Relaxed structures: BeCdGe2As4

In BeCdGe2As4, every As atom was replaced by Sb or Bi. Each began in the structure of BeCdGe2As4, and the atoms and the lattice relaxed within its symmetry.

BeCdGe2As4 (I-4), relaxed in r2SCAN+SOC:
{"group": "I-4", "cell": {"a": 5.66, "c": 11.203}, "sites": [["As", "8g", 0.2254, 0.2496, 0.1152], ["Be", "2a", 0, 0, 0], ["Cd", "2d", 0, 0.5, 0.75], ["Ge", "2b", 0, 0, 0.5], ["Ge", "2c", 0, 0.5, 0.25]]}

BeCdGe2As4 (I-4), relaxed in HISS:
{"group": "I-4", "cell": {"a": 5.631, "c": 11.13}, "sites": [["As", "8g", 0.2259, 0.2518, 0.1153], ["Be", "2a", 0, 0, 0], ["Cd", "2d", 0, 0.5, 0.75], ["Ge", "2b", 0, 0, 0.5], ["Ge", "2c", 0, 0.5, 0.25]]}

BeCdGe2Sb4 (I-4), relaxed in PBEsol:
{"group": "I-4", "cell": {"a": 6.066, "c": 12.114}, "sites": [["Be", "2a", 0, 0, 0], ["Cd", "2d", 0, 0.5, 0.75], ["Ge", "2b", 0, 0, 0.5], ["Ge", "2c", 0, 0.5, 0.25], ["Sb", "8g", 0.2274, 0.242, 0.1163]]}

BeCdGe2Sb4 (I-4), relaxed in r2SCAN+SOC:
{"group": "I-4", "cell": {"a": 6.107, "c": 12.178}, "sites": [["Be", "2a", 0, 0, 0], ["Cd", "2d", 0, 0.5, 0.75], ["Ge", "2b", 0, 0, 0.5], ["Ge", "2c", 0, 0.5, 0.25], ["Sb", "8g", 0.2279, 0.2444, 0.1166]]}

BeCdGe2Sb4 (I-4), relaxed in HSE06:
{"group": "I-4", "cell": {"a": 6.098, "c": 12.148}, "sites": [["Be", "2a", 0, 0, 0], ["Cd", "2d", 0, 0.5, 0.75], ["Ge", "2b", 0, 0, 0.5], ["Ge", "2c", 0, 0.5, 0.25], ["Sb", "8g", 0.2276, 0.245, 0.1163]]}

BeCdGe2Bi4 (I-4), relaxed in PBEsol:
{"group": "I-4", "cell": {"a": 6.264, "c": 12.57}, "sites": [["Be", "2a", 0, 0, 0], ["Bi", "8g", 0.2274, 0.2394, 0.1164], ["Cd", "2d", 0, 0.5, 0.75], ["Ge", "2b", 0, 0, 0.5], ["Ge", "2c", 0, 0.5, 0.25]]}

BeCdGe2Bi4 (I-4), relaxed in r2SCAN+SOC:
{"group": "I-4", "cell": {"a": 6.32, "c": 12.697}, "sites": [["Be", "2a", 0, 0, 0], ["Bi", "8g", 0.2268, 0.2396, 0.1162], ["Cd", "2d", 0, 0.5, 0.75], ["Ge", "2b", 0, 0, 0.5], ["Ge", "2c", 0, 0.5, 0.25]]}

BeCdGe2Bi4 (I-4), relaxed in HISS:
{"group": "I-4", "cell": {"a": 6.264, "c": 12.498}, "sites": [["Be", "2a", 0, 0, 0], ["Bi", "8g", 0.2287, 0.2437, 0.1168], ["Cd", "2d", 0, 0.5, 0.75], ["Ge", "2b", 0, 0, 0.5], ["Ge", "2c", 0, 0.5, 0.25]]}

BeCdGe2Bi4 (I-4), relaxed in HSE06:
{"group": "I-4", "cell": {"a": 6.294, "c": 12.594}, "sites": [["Be", "2a", 0, 0, 0], ["Bi", "8g", 0.2279, 0.2421, 0.1165], ["Cd", "2d", 0, 0.5, 0.75], ["Ge", "2b", 0, 0, 0.5], ["Ge", "2c", 0, 0.5, 0.25]]}
